Computed properties of AgGaSSe (P-6m2)

This crystal was modelled from InGaSSe (P-6m2; itself made from GaSe by substitution) by replacing In by Ag.

The DFT code relaxed the cell in PBE+D3(BJ), with the DFT code's soft PAW datasets, plane waves to 420 eV, Gaussian smearing of 0.1 eV.

Computing times, on virtual CPUs of a shared Intel Xeon (Granite Rapids) server
Method | k-points | One run
PBE+D3(BJ) | 11×11×2 | 70 s on 1 CPU
r2SCAN+D4 | 11×11×2 | 2.9 min on 2 CPUs
HSE06 | 6×6×1 | 84 s on 2 CPUs
One run is the wall time to compute the 8-atom cell from scratch, at fixed geometry with those k-points, plus any analysis of its bands, orbitals and charges, which differs between methods.

A machine-learned potential finds that this structure, once disturbed, distorts and gains at least 196 meV per atom. The density of states is a broadened average over interpolated bands, and can be 20% or more from the value at the Fermi level itself. The formation energy's elemental references include the S8 molecule.

The crystal is hexagonal (P-6m2). Its primitive cell in fractional coordinates:
a, b, c = 3.683, 3.683, 15.918 Å; α, β, γ = 90°, 90°, 120°
S 0.3333 0.6667 0.6424
S 0.3333 0.6667 0.3576
Ga 0.6667 0.3333 0.423
Ga 0.6667 0.3333 0.577
Se 0.6667 0.3333 0.8291
Se 0.6667 0.3333 0.1709
Ag 0 0 0.0871
Ag 0 0 0.9129

Method | Formation energy (eV/atom) | Volume per atom (Å³) | Density of states at E_F (states/eV per atom) | Highest phonon at Γ (cm⁻¹)
PBE+D3(BJ) | −0.110 | 23.37 | 0.39 | 333

It has no band gap in PBE+D3(BJ), and the states at the Fermi level are mainly Se p.

A sample of this composition has been made, with a cell that fits I-42d (Tang et al., 2003).

At 0 K, PBE+D3(BJ) finds it unstable, with imaginary vibration at the zone centre (down to 27i cm⁻¹).